Relaxed structures: In3GaTe2Se2

In In3GaTe2Se2, a fraction x of the Se atoms was replaced by S. Every composition used one cell of 8 atoms with 2 of these sites, and the atoms and the lattice relaxed.

In3GaTe2Se2 (Cm), relaxed in r2SCAN+D3(BJ) (our DFT code):
{"group": "Cm", "cell": {"a": 17.759, "b": 4.098, "c": 7.107, "beta": 99.5}, "sites": [["Ga", "2a", 0.1647, 0, 0.0563], ["In", "2a", 0.0038, 0.5, 0.5019], ["In", "2a", 0.0139, 0, 0.9939], ["In", "2a", 0.1609, 0.5, 0.565], ["Se", "2a", 0.2249, 0.5, 0.9312], ["Se", "2a", 0.4395, 0, 0.8095], ["Te", "2a", 0.2419, 0, 0.4127], ["Te", "2a", 0.4236, 0.5, 0.2871]]}

In3GaTe2Se2 (Cm), relaxed in rVV10 (our DFT code):
{"group": "Cm", "cell": {"a": 17.499, "b": 4.195, "c": 7.28, "beta": 99.69}, "sites": [["Ga", "2a", 0.3324, 0.5, 0.9448], ["In", "2a", 0.3364, 0, 0.4322], ["In", "2a", 0.4889, 0.5, 0.009], ["In", "2a", 0.4988, 0, 0.4968], ["Se", "2a", 0.0668, 0.5, 0.1921], ["Se", "2a", 0.269, 0, 0.0681], ["Te", "2a", 0.0803, 0, 0.7136], ["Te", "2a", 0.2543, 0.5, 0.5857]]}

In3GaTe2Se2 (Cm), relaxed in HSE06+D3(BJ) (our DFT code):
{"group": "Cm", "cell": {"a": 17.064, "b": 4.045, "c": 7.041, "beta": 99.31}, "sites": [["Ga", "2a", 0.1679, 0, 0.0536], ["In", "2a", 0.001, 0.5, 0.5056], ["In", "2a", 0.0119, 0, 0.9917], ["In", "2a", 0.1628, 0.5, 0.5668], ["Se", "2a", 0.2318, 0.5, 0.9298], ["Se", "2a", 0.4323, 0, 0.8109], ["Te", "2a", 0.2459, 0, 0.4123], ["Te", "2a", 0.4196, 0.5, 0.2871]]}

In3GaTe2Se2 (Cm), relaxed in LDA (CP2K):
{"group": "Cm", "cell": {"a": 17.334, "b": 4.059, "c": 7.04, "beta": 99.73}, "sites": [["Ga", "2a", 0.3342, 0.5, 0.9433], ["In", "2a", 0.3382, 0, 0.4335], ["In", "2a", 0.4869, 0.5, 0.0078], ["In", "2a", 0.4973, 0, 0.4985], ["Se", "2a", 0.064, 0.5, 0.1922], ["Se", "2a", 0.2717, 0, 0.0669], ["Te", "2a", 0.0795, 0, 0.7156], ["Te", "2a", 0.2551, 0.5, 0.5846]]}

In3GaTe2SeS (Cm), relaxed in r2SCAN+D3(BJ) (our DFT code):
{"group": "Cm", "cell": {"a": 17.899, "b": 4.061, "c": 7.022, "beta": 100.14}, "sites": [["Ga", "2a", 0.1631, 0, 0.059], ["In", "2a", 0.0029, 0.5, 0.5014], ["In", "2a", 0.0131, 0, 0.9903], ["In", "2a", 0.1591, 0.5, 0.5642], ["S", "2a", 0.4485, 0, 0.8085], ["Se", "2a", 0.2232, 0.5, 0.9344], ["Te", "2a", 0.2417, 0, 0.4184], ["Te", "2a", 0.4215, 0.5, 0.2815]]}

In3GaTe2SeS (Cm), relaxed in rVV10 (our DFT code):
{"group": "Cm", "cell": {"a": 17.689, "b": 4.149, "c": 7.18, "beta": 100.39}, "sites": [["Ga", "2a", 0.1657, 0, 0.0587], ["In", "2a", 0.0005, 0.5, 0.5022], ["In", "2a", 0.0104, 0, 0.9878], ["In", "2a", 0.1613, 0.5, 0.5665], ["S", "2a", 0.4434, 0, 0.8065], ["Se", "2a", 0.2287, 0.5, 0.9353], ["Te", "2a", 0.2457, 0, 0.4206], ["Te", "2a", 0.4174, 0.5, 0.2802]]}

In3GaTe2SeS (Cm), relaxed in HSE06+D3(BJ) (our DFT code):
{"group": "Cm", "cell": {"a": 17.192, "b": 4.01, "c": 6.963, "beta": 99.91}, "sites": [["Ga", "2a", 0.1664, 0, 0.0562], ["In", "2a", 0.0001, 0.5, 0.5054], ["In", "2a", 0.0109, 0, 0.9885], ["In", "2a", 0.1609, 0.5, 0.5656], ["S", "2a", 0.4415, 0, 0.81], ["Se", "2a", 0.23, 0.5, 0.9324], ["Te", "2a", 0.2459, 0, 0.4177], ["Te", "2a", 0.4174, 0.5, 0.282]]}

In3GaTe2SeS (Cm), relaxed in LDA (CP2K):
{"group": "Cm", "cell": {"a": 17.515, "b": 4.018, "c": 6.948, "beta": 100.43}, "sites": [["Ga", "2a", 0.164, 0, 0.06], ["In", "2a", 0.0021, 0.5, 0.5008], ["In", "2a", 0.0123, 0, 0.9885], ["In", "2a", 0.1599, 0.5, 0.5655], ["S", "2a", 0.4453, 0, 0.8061], ["Se", "2a", 0.2263, 0.5, 0.9369], ["Te", "2a", 0.2447, 0, 0.4216], ["Te", "2a", 0.4186, 0.5, 0.2783]]}

In3GaTe2S2 (Cm), relaxed in rVV10 (our DFT code):
{"group": "Cm", "cell": {"a": 17.775, "b": 4.099, "c": 7.081, "beta": 101.77}, "sites": [["Ga", "2a", 0.3337, 0.5, 0.9365], ["In", "2a", 0.3366, 0, 0.4233], ["In", "2a", 0.4885, 0.5, 0.0158], ["In", "2a", 0.4977, 0, 0.5063], ["S", "2a", 0.0558, 0.5, 0.2039], ["S", "2a", 0.2801, 0, 0.0567], ["Te", "2a", 0.0839, 0, 0.7328], ["Te", "2a", 0.2507, 0.5, 0.5672]]}

In3GaTe2S2 (Cm), relaxed in HSE06+D3(BJ) (our DFT code):
{"group": "Cm", "cell": {"a": 17.296, "b": 3.965, "c": 6.874, "beta": 101.21}, "sites": [["Ga", "2a", 0.167, 0, 0.061], ["In", "2a", 0.0018, 0.5, 0.4972], ["In", "2a", 0.0121, 0, 0.9855], ["In", "2a", 0.1628, 0.5, 0.5748], ["S", "2a", 0.2213, 0.5, 0.9403], ["S", "2a", 0.4426, 0, 0.8002], ["Te", "2a", 0.2493, 0, 0.429], ["Te", "2a", 0.4162, 0.5, 0.2697]]}
